Relaxed structures: HfSe3

Biaxial strain was applied to HfSe3 in the (001) plane. Positive strain is tensile. The atoms and the rest of the lattice relaxed, so that the only stress is the imposed one.

HfSe3 (P21/m), relaxed in HSE06+D3(BJ) (VASP):
{"group": "P2_1/m", "cell": {"a": 5.279, "b": 3.667, "c": 9.176, "beta": 97.6}, "sites": [["Hf", "2e", 0.2137, 0.75, 0.3397], ["Se", "2e", 0.0534, 0.75, 0.8307], ["Se", "2e", 0.2631, 0.25, 0.5549], ["Se", "2e", 0.3891, 0.25, 0.1607]]}

HfSe3 (P21/m), -0.5% biaxial strain in the (001) plane, relaxed in r2SCAN+D3(BJ) (our DFT code):
{"group": "P2_1/m", "cell": {"a": 5.371, "b": 3.706, "c": 9.48, "beta": 97.54}, "sites": [["Hf", "2e", 0.2142, 0.75, 0.3433], ["Se", "2e", 0.0477, 0.75, 0.8261], ["Se", "2e", 0.2626, 0.25, 0.5529], ["Se", "2e", 0.3896, 0.25, 0.1688]]}

HfSe3 (P21/m), -0.5% biaxial strain in the (001) plane, relaxed in rVV10 (our DFT code):
{"group": "P2_1/m", "cell": {"a": 5.448, "b": 3.757, "c": 9.558, "beta": 97.29}, "sites": [["Hf", "2e", 0.2152, 0.75, 0.3413], ["Se", "2e", 0.0491, 0.75, 0.8269], ["Se", "2e", 0.2624, 0.25, 0.5532], ["Se", "2e", 0.3933, 0.25, 0.1657]]}

HfSe3 (P21/m), -0.5% biaxial strain in the (001) plane, relaxed in HSE06+D3(BJ) (VASP):
{"group": "P2_1/m", "cell": {"a": 5.252, "b": 3.649, "c": 9.194, "beta": 97.57}, "sites": [["Hf", "2e", 0.2136, 0.75, 0.3394], ["Se", "2e", 0.055, 0.75, 0.8311], ["Se", "2e", 0.2631, 0.25, 0.5548], ["Se", "2e", 0.3901, 0.25, 0.1603]]}

HfSe3 (P21/m), -1% biaxial strain in the (001) plane, relaxed in r2SCAN+D3(BJ) (our DFT code):
{"group": "P2_1/m", "cell": {"a": 5.344, "b": 3.687, "c": 9.502, "beta": 97.51}, "sites": [["Hf", "2e", 0.214, 0.75, 0.343], ["Se", "2e", 0.0493, 0.75, 0.8264], ["Se", "2e", 0.2626, 0.25, 0.5528], ["Se", "2e", 0.3903, 0.25, 0.1684]]}

HfSe3 (P21/m), -1% biaxial strain in the (001) plane, relaxed in rVV10 (our DFT code):
{"group": "P2_1/m", "cell": {"a": 5.421, "b": 3.738, "c": 9.581, "beta": 97.21}, "sites": [["Hf", "2e", 0.2152, 0.75, 0.341], ["Se", "2e", 0.0503, 0.75, 0.8272], ["Se", "2e", 0.2623, 0.25, 0.5531], ["Se", "2e", 0.3947, 0.25, 0.1653]]}

HfSe3 (P21/m), -1% biaxial strain in the (001) plane, relaxed in HSE06+D3(BJ) (VASP) (doubtful: the result may have an error that comes from the set-up or the analysis):
{"group": "P2_1/m", "cell": {"a": 5.226, "b": 3.63, "c": 9.21, "beta": 97.49}, "sites": [["Hf", "2e", 0.2135, 0.75, 0.3388], ["Se", "2e", 0.0562, 0.75, 0.8319], ["Se", "2e", 0.2629, 0.25, 0.5547], ["Se", "2e", 0.392, 0.25, 0.1599]]}

HfSe3 (P21/m), -1.5% biaxial strain in the (001) plane, relaxed in r2SCAN+D3(BJ) (our DFT code):
{"group": "P2_1/m", "cell": {"a": 5.317, "b": 3.669, "c": 9.524, "beta": 97.48}, "sites": [["Hf", "2e", 0.2138, 0.75, 0.3428], ["Se", "2e", 0.0509, 0.75, 0.8267], ["Se", "2e", 0.2626, 0.25, 0.5527], ["Se", "2e", 0.3911, 0.25, 0.168]]}

HfSe3 (P21/m), -1.5% biaxial strain in the (001) plane, relaxed in rVV10 (our DFT code):
{"group": "P2_1/m", "cell": {"a": 5.394, "b": 3.719, "c": 9.603, "beta": 97.12}, "sites": [["Hf", "2e", 0.2152, 0.75, 0.3406], ["Se", "2e", 0.0516, 0.75, 0.8276], ["Se", "2e", 0.2622, 0.25, 0.553], ["Se", "2e", 0.3963, 0.25, 0.1649]]}

HfSe3 (P21/m), -1.5% biaxial strain in the (001) plane, relaxed in HSE06+D3(BJ) (VASP) (doubtful: the result may have an error that comes from the set-up or the analysis):
{"group": "P2_1/m", "cell": {"a": 5.2, "b": 3.612, "c": 9.221, "beta": 97.29}, "sites": [["Hf", "2e", 0.2139, 0.75, 0.3379], ["Se", "2e", 0.0564, 0.75, 0.8329], ["Se", "2e", 0.2626, 0.25, 0.5547], ["Se", "2e", 0.3956, 0.25, 0.1595]]}

HfSe3 (P21/m), -1.5% biaxial strain in the (001) plane, other dimensions held, relaxed in r2SCAN+D3(BJ) (our DFT code):
{"group": "P2_1/m", "cell": {"a": 5.317, "b": 3.669, "c": 9.455, "beta": 97.47}, "sites": [["Hf", "2e", 0.2139, 0.75, 0.342], ["Se", "2e", 0.051, 0.75, 0.828], ["Se", "2e", 0.2627, 0.25, 0.5532], ["Se", "2e", 0.3908, 0.25, 0.166]]}

HfSe3 (P21/m), -1.5% biaxial strain in the (001) plane, other dimensions held, relaxed in rVV10 (our DFT code):
{"group": "P2_1/m", "cell": {"a": 5.394, "b": 3.719, "c": 9.529, "beta": 97.2}, "sites": [["Hf", "2e", 0.215, 0.75, 0.3397], ["Se", "2e", 0.0527, 0.75, 0.8286], ["Se", "2e", 0.2625, 0.25, 0.5535], ["Se", "2e", 0.3949, 0.25, 0.1626]]}

HfSe3 (P21/m), -1.5% biaxial strain in the (001) plane, other dimensions held, relaxed in HSE06+D3(BJ) (VASP) (doubtful: the result may have an error that comes from the set-up or the analysis):
{"group": "P2_1/m", "cell": {"a": 5.2, "b": 3.612, "c": 9.177, "beta": 97.52}, "sites": [["Hf", "2e", 0.2131, 0.75, 0.3373], ["Se", "2e", 0.0586, 0.75, 0.8337], ["Se", "2e", 0.2629, 0.25, 0.5551], ["Se", "2e", 0.3935, 0.25, 0.1582]]}
